Relaxed structures: Al2B4N5As

One point defect at a time was put into Al2B4N5As: N vacancy (site 1 of 5); Al vacancy (site 1 of 2); Al vacancy (site 2 of 2). The perfect cell has 24 atoms. Its lattice was held, and the atoms relaxed.

A neutral N vacancy (site 1 of 5) in Al2B4N5As (Cm), 24-atom cell, relaxed in r2SCAN:
23
Lattice="0 -5.7627 0 1.711 2.8814 -4.7124 5.873 1.4407 4.6718" pbc="T T T"
N 1.684 -2.886 -2.856
N 1.734 0.003 -2.832
B 3.267 0.005 -2.565
B 3.227 2.874 -2.593
B 0.942 -1.424 -2.281
B 0.942 1.429 -2.291
N 0.906 -4.363 -0.721
N 0.906 -1.396 -0.715
As 3.45 -2.874 -0.595
As 3.502 -0.02 -0.584
N 5.909 1.449 -0.52
Al 7.272 -1.435 -0.097
B 2.25 -4.356 0.041
Al 0.079 -2.88 0.004
B 2.258 -1.418 0.056
B 5.351 0.173 0.171
B 5.318 2.707 0.156
N 2.259 -4.335 1.596
N 2.267 -1.434 1.609
N 5.323 -2.898 1.718
N 5.336 0.024 1.73
Al 4.217 -1.435 2.264
Al 4.152 -4.325 2.354

A neutral N vacancy (site 1 of 5) in Al2B4N5As (Cm), 24-atom cell, relaxed in PBEsol:
23
Lattice="0 -5.7036 0 1.7275 2.8518 -4.7151 5.884 1.4259 4.6579" pbc="T T T"
N 1.696 -2.855 -2.845
N 1.745 0.001 -2.824
B 3.284 0.002 -2.584
B 3.241 2.848 -2.61
B 0.959 -1.412 -2.286
B 0.959 1.416 -2.298
N 0.92 -4.324 -0.73
N 0.916 -1.378 -0.719
As 3.481 -2.839 -0.603
As 3.539 -0.026 -0.595
N 5.924 1.435 -0.53
Al 7.26 -1.42 -0.111
B 2.238 -4.317 0.033
Al 0.071 -2.853 0.006
B 2.239 -1.398 0.055
B 5.393 0.159 0.173
B 5.356 2.693 0.156
N 2.242 -4.291 1.579
N 2.251 -1.418 1.601
N 5.359 -2.864 1.703
N 5.371 0.022 1.718
Al 4.156 -4.28 2.345
Al 4.227 -1.419 2.255

A neutral Al vacancy (site 1 of 2) in Al2B4N5As (Cm), 24-atom cell, relaxed in r2SCAN:
23
Lattice="0 -5.7627 0 1.711 2.8814 -4.7124 5.873 1.4407 4.6718" pbc="T T T"
N 1.722 -2.869 -2.846
N 1.7 0.002 -2.769
B 3.163 0.011 -2.636
B 3.236 2.882 -2.599
B 0.975 -1.397 -2.306
B 0.963 1.4 -2.308
N 0.96 -4.365 -0.77
N 0.972 -1.376 -0.756
As 3.462 -2.861 -0.61
As 3.451 -0.002 -0.589
N 5.852 -1.44 -0.535
N 5.751 1.406 -0.484
Al 0.013 -5.745 0.005
B 2.124 -4.254 0.041
B 2.094 -1.517 0.08
B 5.361 0.05 0.189
B 5.332 2.807 0.171
N 2.244 -4.322 1.58
N 2.234 -1.434 1.593
N 5.326 -2.902 1.724
N 5.334 0.007 1.744
Al 4.199 1.438 2.277
Al 4.322 -1.452 2.374

A neutral Al vacancy (site 1 of 2) in Al2B4N5As (Cm), 24-atom cell, relaxed in PBEsol:
23
Lattice="0 -5.7036 0 1.7275 2.8518 -4.7151 5.884 1.4259 4.6579" pbc="T T T"
N 1.731 -2.843 -2.843
N 1.712 0.003 -2.763
B 3.183 0.01 -2.645
B 3.254 2.851 -2.61
B 0.987 -1.391 -2.314
B 0.977 1.396 -2.317
N 0.965 -4.305 -0.778
N 0.976 -1.377 -0.765
As 3.485 -2.833 -0.612
As 3.463 -0.003 -0.586
N 5.865 -1.427 -0.541
N 5.773 1.393 -0.493
Al 0.016 -5.686 0
B 2.125 -4.205 0.041
B 2.096 -1.505 0.077
B 5.388 0.039 0.176
B 5.364 2.79 0.158
N 2.228 -4.274 1.58
N 2.221 -1.422 1.593
N 5.357 -2.87 1.709
N 5.364 0.005 1.729
Al 4.205 1.423 2.257
Al 4.327 -1.436 2.363

A neutral Al vacancy (site 2 of 2) in Al2B4N5As (Cm), 24-atom cell, relaxed in r2SCAN:
23
Lattice="0 -5.7627 0 1.711 2.8814 -4.7124 5.873 1.4407 4.6718" pbc="T T T"
N 1.755 -0.024 -2.874
N 1.712 -2.859 -2.835
B 3.253 0.06 -2.61
B 3.249 2.823 -2.595
B 0.937 -1.447 -2.356
B 0.929 1.447 -2.335
N 0.903 -1.435 -0.775
N 0.937 -4.331 -0.721
As 3.487 -2.87 -0.595
As 3.484 -0.012 -0.605
N 5.861 -1.438 -0.497
N 5.796 1.441 -0.351
Al 0.013 -0.005 0.009
B 2.208 -4.322 0.087
B 2.129 -1.442 0.085
B 5.316 0.015 0.213
B 5.318 2.852 0.236
N 2.064 -1.432 1.539
N 2.29 -4.332 1.59
N 5.413 -2.935 1.746
N 5.411 0.074 1.712
Al 4.205 1.445 2.313
Al 5.848 -1.443 4.588

A neutral Al vacancy (site 2 of 2) in Al2B4N5As (Cm), 24-atom cell, relaxed in PBEsol:
23
Lattice="0 -5.7036 0 1.7275 2.8518 -4.7151 5.884 1.4259 4.6579" pbc="T T T"
N 1.759 -0.023 -2.873
N 1.726 -2.83 -2.83
B 3.272 0.044 -2.623
B 3.27 2.807 -2.605
B 0.954 -1.428 -2.36
B 0.956 1.425 -2.341
N 0.919 -1.42 -0.786
N 0.952 -4.287 -0.736
As 3.507 -2.836 -0.599
As 3.501 -0.015 -0.611
N 5.875 -1.425 -0.499
N 5.8 1.427 -0.371
Al 0.015 -0.006 0.012
B 2.212 -4.276 0.078
B 2.132 -1.428 0.085
B 5.342 0.014 0.206
B 5.346 2.832 0.226
N 2.061 -1.419 1.54
N 2.273 -4.282 1.589
N 5.436 -2.896 1.738
N 5.429 0.06 1.709
Al 4.211 1.43 2.303
Al 5.845 -1.429 4.562
